Relaxed structures: Zr2Ti6Si7Ge

One point defect at a time was put into Zr2Ti6Si7Ge: Si vacancy (site 2 of 5); Si vacancy (site 4 of 5); Ti vacancy (site 4 of 5). The perfect cell has 32 atoms. Its lattice was held, and the atoms relaxed.

A neutral Si vacancy (site 2 of 5) in Zr2Ti6Si7Ge (Cm), 32-atom cell, relaxed in r2SCAN:
31
Lattice="0 7.3732 0 -0.0387 -3.6866 6.6703 10.1927 0 -0.0591" pbc="T T T"
Ti 9.799 -0.082 0.393
Ti 9.866 3.752 0.365
Ti 4.729 -0.012 0.463
Ti 4.694 3.7 0.478
Si 7.352 -0.009 1.418
Ge 7.41 3.688 1.407
Ge 2.171 0.086 1.488
Si 2.171 3.634 1.488
Si 5.846 1.825 1.949
Si 0.773 5.509 1.972
Si 5.845 5.545 1.955
Ti 8.467 1.808 2.833
Ti 3.461 1.871 2.836
Ti 3.423 5.517 2.809
Ti 8.554 5.555 2.808
Ti 0.847 -0.057 3.829
Ti 5.966 0.002 3.788
Ti 0.869 3.732 3.821
Ti 5.951 3.684 3.79
Si 3.358 0.004 4.604
Si 8.466 -0.014 4.612
Si 3.354 3.694 4.626
Si 8.468 3.692 4.579
Si 9.896 1.844 5.12
Si 4.765 -1.839 5.236
Si 4.774 1.844 5.231
Si 9.89 -1.856 5.272
Zr 7.256 -1.866 6.126
Zr 7.268 1.858 6.113
Zr 2.155 -1.82 6.157
Zr 2.163 1.836 6.172

A neutral Si vacancy (site 2 of 5) in Zr2Ti6Si7Ge (Cm), 32-atom cell, relaxed in PBEsol:
31
Lattice="0 7.3454 0 -0.0389 -3.6727 6.6124 10.1355 0 -0.0592" pbc="T T T"
Ti 9.748 -0.063 0.4
Ti 9.811 3.719 0.375
Ti 4.701 -0.009 0.46
Ti 4.671 3.685 0.474
Si 7.318 -0.008 1.405
Ge 7.373 3.674 1.394
Ge 2.166 0.093 1.475
Si 2.167 3.613 1.475
Si 5.813 1.82 1.932
Si 5.804 5.524 1.938
Si 0.761 5.489 1.957
Ti 8.45 1.802 2.791
Ti 3.443 1.864 2.811
Ti 3.398 5.497 2.783
Ti 8.499 5.533 2.78
Ti 0.836 -0.041 3.791
Ti 5.928 0.002 3.756
Ti 0.856 3.699 3.781
Ti 5.913 3.672 3.757
Si 8.409 3.674 4.532
Si 3.328 0.005 4.561
Si 8.408 -0.011 4.565
Si 3.323 3.68 4.583
Si 9.842 1.836 5.099
Si 9.838 -1.85 5.213
Si 4.745 -1.831 5.192
Si 4.753 1.838 5.19
Zr 7.221 -1.858 6.071
Zr 2.146 -1.813 6.102
Zr 2.155 1.829 6.125
Zr 7.227 1.85 6.061

A neutral Si vacancy (site 4 of 5) in Zr2Ti6Si7Ge (Cm), 32-atom cell, relaxed in r2SCAN:
31
Lattice="0 7.3732 0 -0.0387 -3.6866 6.6703 10.1927 0 -0.0591" pbc="T T T"
Ti 4.73 0 0.448
Ti 4.785 3.687 0.397
Ti 9.84 3.687 0.406
Ti 9.793 0 0.473
Si 7.337 0 1.425
Ge 7.409 3.687 1.419
Ge 2.254 0 1.455
Si 5.824 1.831 1.954
Si 0.797 1.921 1.973
Si 0.797 5.452 1.973
Si 5.824 5.543 1.954
Ti 8.531 1.801 2.809
Ti 3.391 1.863 2.844
Ti 3.391 5.511 2.844
Ti 8.531 5.573 2.809
Ti 0.841 0 3.818
Ti 5.946 0 3.781
Ti 0.871 3.687 3.836
Ti 5.929 3.687 3.779
Si 3.357 0 4.624
Si 8.455 0 4.611
Si 3.297 3.687 4.606
Si 8.461 3.687 4.57
Si 4.758 -1.857 5.204
Si 9.875 -1.853 5.213
Si 4.758 1.857 5.204
Si 9.875 1.853 5.213
Zr 7.243 -1.863 6.12
Zr 7.243 1.863 6.12
Zr 2.167 -1.804 6.202
Zr 2.167 1.804 6.202

A neutral Si vacancy (site 4 of 5) in Zr2Ti6Si7Ge (Cm), 32-atom cell, relaxed in PBEsol:
31
Lattice="0 7.3454 0 -0.0389 -3.6727 6.6124 10.1355 0 -0.0592" pbc="T T T"
Ti 4.706 0 0.444
Ti 4.748 3.673 0.402
Ti 9.782 3.673 0.401
Ti 9.746 0 0.467
Ge 2.25 0 1.442
Si 7.305 0 1.411
Ge 7.37 3.673 1.406
Si 5.784 1.824 1.937
Si 5.784 5.521 1.937
Si 0.788 1.92 1.955
Si 0.788 5.426 1.955
Ti 8.483 1.796 2.782
Ti 3.367 1.873 2.809
Ti 3.367 5.472 2.809
Ti 8.483 5.549 2.782
Ti 5.913 0 3.75
Ti 5.893 3.673 3.749
Ti 0.832 0 3.781
Ti 0.861 3.673 3.807
Si 8.404 3.673 4.528
Si 3.33 0 4.565
Si 8.399 0 4.567
Si 3.273 3.673 4.578
Si 4.739 -1.847 5.161
Si 9.828 -1.846 5.171
Si 4.739 1.847 5.161
Si 9.828 1.846 5.171
Zr 7.208 -1.855 6.069
Zr 7.208 1.855 6.069
Zr 2.161 -1.788 6.153
Zr 2.161 1.788 6.153

A neutral Ti vacancy (site 4 of 5) in Zr2Ti6Si7Ge (Cm), 32-atom cell, relaxed in r2SCAN:
31
Lattice="0 7.3732 0 -0.0387 -3.6866 6.6703 10.1927 0 -0.0591" pbc="T T T"
Ti 9.781 0 0.449
Ti 9.836 3.687 0.391
Ti 4.762 0 0.455
Ti 4.677 3.687 0.452
Ge 2.3 0 1.433
Si 7.288 0 1.421
Si 2.261 3.687 1.454
Ge 7.389 3.687 1.454
Si 0.744 1.866 1.982
Si 5.858 1.866 2.026
Si 0.744 5.507 1.982
Si 5.858 5.507 2.026
Ti 3.408 1.846 2.843
Ti 8.539 1.791 2.79
Ti 3.408 5.527 2.843
Ti 8.539 5.582 2.79
Ti 0.857 0 3.825
Ti 5.955 0 3.789
Ti 0.856 3.687 3.83
Si 3.383 0 4.639
Si 8.438 0 4.596
Si 3.349 3.687 4.601
Si 8.445 3.687 4.555
Si 4.791 -1.881 5.174
Si 9.867 -1.853 5.195
Si 4.791 1.881 5.174
Si 9.867 1.853 5.195
Zr 7.246 -1.859 6.132
Zr 7.246 1.859 6.132
Zr 2.157 -1.83 6.154
Zr 2.157 1.83 6.154

A neutral Ti vacancy (site 4 of 5) in Zr2Ti6Si7Ge (Cm), 32-atom cell, relaxed in PBEsol:
31
Lattice="0 7.3454 0 -0.0389 -3.6727 6.6124 10.1355 0 -0.0592" pbc="T T T"
Ti 9.729 0 0.445
Ti 4.665 3.673 0.439
Ti 9.785 3.673 0.387
Ti 4.735 0 0.459
Ge 2.289 0 1.416
Si 7.248 0 1.413
Si 2.26 3.673 1.436
Ge 7.361 3.673 1.446
Si 0.735 1.858 1.961
Si 5.816 1.871 2.026
Si 0.735 5.487 1.961
Si 5.816 5.475 2.026
Ti 3.38 1.835 2.813
Ti 8.491 1.781 2.765
Ti 3.38 5.511 2.813
Ti 8.491 5.564 2.765
Ti 0.852 0 3.792
Ti 5.921 0 3.762
Ti 0.844 3.673 3.793
Si 8.361 3.673 4.503
Si 3.363 0 4.598
Si 8.386 0 4.56
Si 3.316 3.673 4.553
Si 4.779 -1.885 5.119
Si 9.815 -1.852 5.15
Si 4.779 1.885 5.119
Si 9.815 1.852 5.15
Zr 2.151 -1.824 6.097
Zr 7.211 -1.848 6.089
Zr 2.151 1.824 6.097
Zr 7.211 1.848 6.089
